Relaxed structures: SnSiGe2

In SnSiGe2, one Sn atom in 9 was replaced by Sc, Ga or Sb. All runs used one cell of 36 atoms, in which the atoms and the lattice relaxed.

Sc substituting for Sn in SnSiGe2 (P3m1), 1 in 9, relaxed in LDA (VASP):
{"group": "R3m", "cell": {"a": 12.164, "c": 20.505}, "sites": [["Ge", "3a", 0, 0, 0.2061], ["Ge", "3a", 0, 0, 0.536], ["Ge", "3a", 0, 0, 0.8779], ["Ge", "9b", 0.2209, 0.4418, 0.2405], ["Ge", "9b", 0.2212, 0.1106, 0.9165], ["Ge", "9b", 0.2215, 0.4429, 0.9112], ["Ge", "18c", 0.004, 0.3359, 0.5381], ["Sc", "3a", 0, 0, 0.7511], ["Si", "9b", 0.2136, 0.1068, 0.6894], ["Si", "9b", 0.2209, 0.4417, 0.6997], ["Si", "9b", 0.221, 0.4419, 0.0288], ["Sn", "3a", 0, 0, 0.0777], ["Sn", "3a", 0, 0, 0.4074], ["Sn", "18c", 0.0078, 0.3366, 0.4095]]}

Ga substituting for Sn in SnSiGe2 (P3m1), 1 in 9, relaxed in LDA (VASP):
{"group": "R3m", "cell": {"a": 12.158, "c": 20.194}, "sites": [["Ga", "3a", 0, 0, 0.7427], ["Ge", "3a", 0, 0, 0.2058], ["Ge", "3a", 0, 0, 0.539], ["Ge", "3a", 0, 0, 0.8641], ["Ge", "9b", 0.2186, 0.1093, 0.9104], ["Ge", "9b", 0.2215, 0.1107, 0.58], ["Ge", "9b", 0.2219, 0.4437, 0.9109], ["Ge", "18c", 0.0004, 0.3326, 0.539], ["Si", "9b", 0.2087, 0.1044, 0.6986], ["Si", "9b", 0.2219, 0.4439, 0.0291], ["Si", "9b", 0.2222, 0.4443, 0.6956], ["Sn", "3a", 0, 0, 0.0764], ["Sn", "3a", 0, 0, 0.4095], ["Sn", "18c", 0.0031, 0.3351, 0.4091]]}

Sb substituting for Sn in SnSiGe2 (P3m1), 1 in 9, relaxed in LDA (VASP):
{"group": "R3m", "cell": {"a": 12.257, "c": 20.234}, "sites": [["Ge", "3a", 0, 0, 0.2087], ["Ge", "3a", 0, 0, 0.5391], ["Ge", "3a", 0, 0, 0.8724], ["Ge", "9b", 0.221, 0.442, 0.9101], ["Ge", "9b", 0.2215, 0.1108, 0.5779], ["Ge", "9b", 0.2216, 0.1108, 0.9104], ["Ge", "18c", 0, 0.3324, 0.5394], ["Sb", "3a", 0, 0, 0.0759], ["Si", "9b", 0.2207, 0.4414, 0.6958], ["Si", "9b", 0.2213, 0.1107, 0.3621], ["Si", "9b", 0.2216, 0.1108, 0.6964], ["Sn", "3a", 0, 0, 0.4092], ["Sn", "3a", 0, 0, 0.7427], ["Sn", "18c", 0.0018, 0.3351, 0.0763]]}
